Relaxed structures: WTiO4

In WTiO4 at 8 GPa, every Ti atom was replaced by V, Ru or Hf. Each began in the structure of WTiO4, and the atoms and the lattice relaxed at 8 GPa within its symmetry.

WVO4 (Cmmm), at 8 GPa, relaxed in PBEsol:
{"group": "Cmmm", "cell": {"a": 6.591, "b": 6.727, "c": 2.701}, "sites": [["O", "4h", 0.2074, 0.5, 0.5], ["O", "4i", 0, 0.2182, 0], ["V", "2b", 0, 0.5, 0], ["W", "2d", 0, 0, 0.5]]}

WRuO4 (Cmmm), at 8 GPa, relaxed in PBEsol:
{"group": "Cmmm", "cell": {"a": 6.709, "b": 6.779, "c": 2.748}, "sites": [["O", "4h", 0.2156, 0.5, 0.5], ["O", "4i", 0, 0.2103, 0], ["Ru", "2b", 0, 0.5, 0], ["W", "2d", 0, 0, 0.5]]}

WHfO4 (Cmmm), at 8 GPa, relaxed in PBEsol:
{"group": "Cmmm", "cell": {"a": 6.718, "b": 6.876, "c": 2.988}, "sites": [["Hf", "2b", 0, 0.5, 0], ["O", "4h", 0.207, 0.5, 0.5], ["O", "4i", 0, 0.2, 0], ["W", "2d", 0, 0, 0.5]]}
